Relaxed structures: C2N2S3

Hydrostatic pressure was applied to C2N2S3. The atoms and the lattice relaxed at each pressure.

C2N2S3 (Pnma), relaxed in HSE06+D3 (VASP):
{"group": "Pnma", "cell": {"a": 9.872, "b": 12.898, "c": 4.499}, "sites": [["C", "8d", 0.2071, 0.6099, 0.9912], ["N", "8d", 0.1942, 0.0988, 0.6273], ["S", "4c", 0.0181, 0.25, 0.0136], ["S", "8d", 0.0668, 0.6234, 0.7841]]}

C2N2S3 (Pnma), relaxed in optPBE-vdW (VASP):
{"group": "Pnma", "cell": {"a": 9.985, "b": 12.932, "c": 4.335}, "sites": [["C", "8d", 0.2073, 0.6097, 0.9871], ["N", "8d", 0.1931, 0.1002, 0.628], ["S", "4c", 0.0205, 0.25, 0.0121], ["S", "8d", 0.0661, 0.6207, 0.7734]]}

C2N2S3 (Pnma), at 2 GPa, relaxed in HSE06+D3 (VASP):
{"group": "Pnma", "cell": {"a": 9.778, "b": 12.354, "c": 4.05}, "sites": [["C", "8d", 0.2059, 0.6096, 0.9841], ["N", "8d", 0.1926, 0.1014, 0.6297], ["S", "4c", 0.0242, 0.25, 0.0108], ["S", "8d", 0.0618, 0.6186, 0.7633]]}

C2N2S3 (Pnma), at 2 GPa, relaxed in rVV10 (our DFT code):
{"group": "Pnma", "cell": {"a": 9.804, "b": 12.322, "c": 3.926}, "sites": [["C", "8d", 0.2083, 0.6085, 0.9832], ["N", "8d", 0.1888, 0.1017, 0.633], ["S", "4c", 0.0269, 0.25, 0.0065], ["S", "8d", 0.0622, 0.6148, 0.7549]]}

C2N2S3 (Pnma), at 2 GPa, relaxed in r2SCAN+D3(BJ) (our DFT code):
{"group": "Pnma", "cell": {"a": 9.788, "b": 12.284, "c": 3.908}, "sites": [["C", "8d", 0.2071, 0.6089, 0.9821], ["N", "8d", 0.191, 0.1014, 0.6324], ["S", "4c", 0.0254, 0.25, 0.0112], ["S", "8d", 0.0621, 0.6162, 0.7546]]}

C2N2S3 (Pnma), at 2 GPa, relaxed in optPBE-vdW (VASP):
{"group": "Pnma", "cell": {"a": 9.809, "b": 12.438, "c": 4.034}, "sites": [["C", "8d", 0.2038, 0.6091, 0.9841], ["N", "8d", 0.1946, 0.1016, 0.6357], ["S", "4c", 0.0298, 0.25, 0.0131], ["S", "8d", 0.0599, 0.6166, 0.7565]]}

C2N2S3 (Pnma), at 4 GPa, relaxed in HSE06+D3 (VASP):
{"group": "Pnma", "cell": {"a": 9.708, "b": 12.059, "c": 3.841}, "sites": [["C", "8d", 0.2058, 0.6095, 0.9806], ["N", "8d", 0.1913, 0.1023, 0.6316], ["S", "4c", 0.0271, 0.25, 0.0102], ["S", "8d", 0.0599, 0.616, 0.7519]]}

C2N2S3 (Pnma), at 4 GPa, relaxed in rVV10 (our DFT code):
{"group": "Pnma", "cell": {"a": 9.69, "b": 12.084, "c": 3.806}, "sites": [["C", "8d", 0.2065, 0.6085, 0.9825], ["N", "8d", 0.1898, 0.1022, 0.6389], ["S", "4c", 0.0319, 0.25, 0.0079], ["S", "8d", 0.0594, 0.6131, 0.7461]]}

C2N2S3 (Pnma), at 4 GPa, relaxed in r2SCAN+D3(BJ) (our DFT code):
{"group": "Pnma", "cell": {"a": 9.666, "b": 12.037, "c": 3.778}, "sites": [["C", "8d", 0.2057, 0.6087, 0.9815], ["N", "8d", 0.1913, 0.1018, 0.6378], ["S", "4c", 0.0301, 0.25, 0.0113], ["S", "8d", 0.0593, 0.6143, 0.7465]]}

C2N2S3 (Pnma), at 4 GPa, relaxed in optPBE-vdW (VASP):
{"group": "Pnma", "cell": {"a": 9.694, "b": 12.158, "c": 3.876}, "sites": [["C", "8d", 0.2025, 0.6089, 0.9831], ["N", "8d", 0.1947, 0.1021, 0.6407], ["S", "4c", 0.0345, 0.25, 0.012], ["S", "8d", 0.057, 0.6145, 0.7476]]}

C2N2S3 (Pnma), at 6 GPa, relaxed in HSE06+D3 (VASP):
{"group": "Pnma", "cell": {"a": 9.622, "b": 11.85, "c": 3.716}, "sites": [["C", "8d", 0.205, 0.6093, 0.9793], ["N", "8d", 0.1909, 0.1027, 0.6343], ["S", "4c", 0.0302, 0.25, 0.0099], ["S", "8d", 0.0579, 0.6142, 0.7446]]}

C2N2S3 (Pnma), at 6 GPa, relaxed in rVV10 (our DFT code):
{"group": "Pnma", "cell": {"a": 9.567, "b": 11.909, "c": 3.733}, "sites": [["C", "8d", 0.2039, 0.6084, 0.9833], ["N", "8d", 0.1918, 0.1022, 0.6457], ["S", "4c", 0.0374, 0.25, 0.0087], ["S", "8d", 0.056, 0.6121, 0.7401]]}

C2N2S3 (Pnma), at 6 GPa, relaxed in r2SCAN+D3(BJ) (our DFT code):
{"group": "Pnma", "cell": {"a": 9.561, "b": 11.859, "c": 3.693}, "sites": [["C", "8d", 0.2045, 0.6086, 0.982], ["N", "8d", 0.1916, 0.1018, 0.6429], ["S", "4c", 0.0341, 0.25, 0.0107], ["S", "8d", 0.057, 0.6131, 0.7412]]}

C2N2S3 (Pnma), at 6 GPa, relaxed in optPBE-vdW (VASP):
{"group": "Pnma", "cell": {"a": 9.611, "b": 11.964, "c": 3.765}, "sites": [["C", "8d", 0.2029, 0.6089, 0.9827], ["N", "8d", 0.1933, 0.1024, 0.6446], ["S", "4c", 0.0366, 0.25, 0.0101], ["S", "8d", 0.0562, 0.6131, 0.7418]]}

C2N2S3 (Pnma), at 8 GPa, relaxed in HSE06+D3 (VASP):
{"group": "Pnma", "cell": {"a": 9.544, "b": 11.699, "c": 3.63}, "sites": [["C", "8d", 0.2051, 0.6093, 0.9793], ["N", "8d", 0.1901, 0.1028, 0.6384], ["S", "4c", 0.0322, 0.25, 0.0096], ["S", "8d", 0.0571, 0.6131, 0.7393]]}

C2N2S3 (Pnma), at 8 GPa, relaxed in rVV10 (our DFT code):
{"group": "Pnma", "cell": {"a": 9.486, "b": 11.77, "c": 3.666}, "sites": [["C", "8d", 0.2032, 0.6085, 0.9837], ["N", "8d", 0.1919, 0.1021, 0.65], ["S", "4c", 0.0403, 0.25, 0.0081], ["S", "8d", 0.0546, 0.6113, 0.7356]]}

C2N2S3 (Pnma), at 8 GPa, relaxed in r2SCAN+D3(BJ) (our DFT code):
{"group": "Pnma", "cell": {"a": 9.479, "b": 11.72, "c": 3.623}, "sites": [["C", "8d", 0.2039, 0.6086, 0.9825], ["N", "8d", 0.1915, 0.1018, 0.647], ["S", "4c", 0.0369, 0.25, 0.0098], ["S", "8d", 0.0556, 0.6122, 0.7371]]}

C2N2S3 (Pnma), at 8 GPa, relaxed in optPBE-vdW (VASP):
{"group": "Pnma", "cell": {"a": 9.521, "b": 11.81, "c": 3.688}, "sites": [["C", "8d", 0.2023, 0.609, 0.983], ["N", "8d", 0.193, 0.1024, 0.6488], ["S", "4c", 0.0395, 0.25, 0.0088], ["S", "8d", 0.0547, 0.6122, 0.7373]]}
